Relaxed structures: NbAuSe2

Films of NbAuSe2 were cut with (10-10) or (11-20) faces. Each has the bulk's composition, and bare surfaces. Indices refer to the conventional cell of the ordered crystal (P63/mmc). The in-plane lattice was held at the bulk's, and all atoms relaxed.

NbAuSe2 (P63/mmc), relaxed in PBEsol:
{"group": "P6_3/mmc", "cell": {"a": 3.409, "c": 16.309}, "sites": [["Au", "2a", 0, 0, 0], ["Nb", "2c", "1/3", "2/3", 0.25], ["Se", "4e", 0, 0, 0.1492]]}

The (10-10) surface of NbAuSe2 (P63/mmc), 8.9 Å film, relaxed in r2SCAN:
24
Lattice="3.4856 0 0 0 16.282 0 0 0 20.8734" pbc="T T F"
Nb 0 4.071 6.895
Se 1.743 10.646 7.258
Se 1.743 13.777 7.258
Se 1.743 2.27 7.414
Se 1.743 5.871 7.414
Au 1.743 8.297 7.951
Au 1.743 16.126 7.951
Nb 0 12.212 8.387
Nb 1.743 4.071 9.376
Au 0 0 10.437
Au 0 8.141 10.437
Se 0 10.61 10.396
Se 0 13.813 10.396
Se 0 2.469 10.477
Se 0 5.672 10.477
Nb 1.743 12.212 11.497
Nb 0 4.071 12.486
Au 1.743 0.156 12.922
Au 1.743 7.985 12.922
Se 1.743 10.411 13.459
Se 1.743 14.012 13.459
Se 1.743 2.505 13.615
Se 1.743 5.636 13.615
Nb 0 12.212 13.979

The (10-10) surface of NbAuSe2 (P63/mmc), 8.9 Å film, relaxed in PBEsol:
24
Lattice="3.4093 0 0 0 16.3093 0 0 0 20.8734" pbc="T T F"
Nb 0 4.077 6.976
Se 1.705 10.659 7.29
Se 1.705 13.805 7.29
Se 1.705 2.255 7.483
Se 1.705 5.9 7.483
Au 1.705 8.328 8.073
Au 1.705 16.136 8.073
Nb 0 12.232 8.417
Nb 1.705 4.077 9.405
Au 0 0 10.437
Au 0 8.155 10.437
Se 0 10.617 10.376
Se 0 13.847 10.376
Se 0 2.462 10.497
Se 0 5.692 10.497
Nb 1.705 12.232 11.469
Nb 0 4.077 12.457
Au 1.705 0.173 12.801
Au 1.705 7.982 12.801
Se 1.705 10.409 13.391
Se 1.705 14.055 13.391
Se 1.705 2.505 13.584
Se 1.705 5.65 13.584
Nb 0 12.232 13.897

The (11-20) surface of NbAuSe2 (P63/mmc), 8.5 Å film, relaxed in r2SCAN:
40
Lattice="16.282 0 0 0 6.0372 0 0 0 19.8186" pbc="T T F"
Se 2.345 2.715 6.276
Se 5.796 2.715 6.276
Se 10.486 3.323 6.276
Se 13.937 3.323 6.276
Nb 12.212 1.604 6.822
Nb 4.071 4.434 6.822
Au 0 3.019 6.997
Au 8.141 3.019 6.997
Se 10.567 0.172 8.157
Se 13.856 0.172 8.157
Nb 4.071 1.885 8.166
Nb 12.212 4.152 8.166
Se 2.426 5.866 8.157
Se 5.715 5.866 8.157
Au 0 0 8.443
Au 8.141 0 8.443
Nb 12.212 1.28 9.909
Se 2.42 2.774 9.909
Se 5.721 2.774 9.909
Au 0 3.019 9.909
Au 8.141 3.019 9.909
Se 10.561 3.263 9.909
Se 13.862 3.263 9.909
Nb 4.071 4.757 9.909
Au 0 0 11.376
Au 8.141 0 11.376
Se 10.567 0.172 11.661
Se 13.856 0.172 11.661
Nb 4.071 1.885 11.652
Nb 12.212 4.152 11.652
Se 2.426 5.866 11.661
Se 5.715 5.866 11.661
Au 0 3.019 12.821
Au 8.141 3.019 12.821
Nb 12.212 1.604 12.996
Nb 4.071 4.434 12.996
Se 2.345 2.715 13.542
Se 5.796 2.715 13.542
Se 10.486 3.323 13.542
Se 13.937 3.323 13.542

The (11-20) surface of NbAuSe2 (P63/mmc), 8.5 Å film, relaxed in PBEsol:
40
Lattice="16.3093 0 0 0 5.905 0 0 0 19.8186" pbc="T T F"
Se 2.355 2.734 6.37
Se 5.799 2.734 6.37
Se 10.51 3.171 6.37
Se 13.954 3.171 6.37
Nb 12.232 1.435 6.84
Nb 4.077 4.471 6.84
Au 0 2.953 7.091
Au 8.155 2.953 7.091
Se 10.565 0.107 8.185
Se 13.899 0.107 8.185
Nb 4.077 1.876 8.199
Nb 12.232 4.029 8.199
Se 2.411 5.798 8.185
Se 5.744 5.798 8.185
Au 0 0 8.477
Au 8.155 0 8.477
Nb 12.232 1.165 9.909
Se 2.428 2.785 9.909
Se 5.727 2.785 9.909
Au 0 2.953 9.909
Au 8.155 2.953 9.909
Se 10.582 3.12 9.909
Se 13.882 3.12 9.909
Nb 4.077 4.74 9.909
Au 0 0 11.342
Au 8.155 0 11.342
Se 10.565 0.107 11.634
Se 13.899 0.107 11.634
Nb 4.077 1.876 11.62
Nb 12.232 4.029 11.62
Se 2.411 5.798 11.634
Se 5.744 5.798 11.634
Au 0 2.953 12.728
Au 8.155 2.953 12.728
Nb 12.232 1.435 12.979
Nb 4.077 4.471 12.979
Se 2.355 2.734 13.448
Se 5.799 2.734 13.448
Se 10.51 3.171 13.448
Se 13.954 3.171 13.448
